Relaxed structures: CsPbBr3

In CsPbBr3, a fraction x of the Pb atoms was replaced by Sn. Every composition used one cell of 20 atoms with 4 of these sites, and the atoms and the lattice relaxed.

Cs4SnPb3Br12 (Im-3m), unstable to distortion according to a learned potential, relaxed in PBEsol (GPAW):
{"group": "Im-3m", "cell": {"a": 11.685}, "sites": [["Br", "12d", 0, 0.25, 0.5], ["Br", "12e", 0, 0, 0.2473], ["Cs", "8c", 0.25, 0.25, 0.25], ["Pb", "6b", 0, 0, 0.5], ["Sn", "2a", 0, 0, 0]]}

Cs2SnPbBr6 (P4/mmm), relaxed in r2SCAN (VASP):
{"group": "P4/mmm", "cell": {"a": 8.318, "c": 5.886}, "sites": [["Br", "1a", 0, 0, 0], ["Br", "1c", 0.5, 0.5, 0], ["Br", "4k", 0.2527, 0.2527, 0.5], ["Cs", "2f", 0, 0.5, 0], ["Pb", "1b", 0, 0, 0.5], ["Sn", "1d", 0.5, 0.5, 0.5]]}

Cs4Sn3PbBr12 (Im-3m), unstable to distortion according to a learned potential, relaxed in PBEsol (GPAW):
{"group": "Im-3m", "cell": {"a": 11.579}, "sites": [["Br", "12d", 0, 0.25, 0.5], ["Br", "12e", 0, 0, 0.2528], ["Cs", "8c", 0.25, 0.25, 0.25], ["Pb", "2a", 0, 0, 0], ["Sn", "6b", 0, 0, 0.5]]}

CsSnBr3 (Pm-3m), relaxed in r2SCAN (VASP):
{"group": "Pm-3m", "cell": {"a": 5.827}, "sites": [["Br", "3c", 0, 0.5, 0.5], ["Cs", "1a", 0, 0, 0], ["Sn", "1b", 0.5, 0.5, 0.5]]}
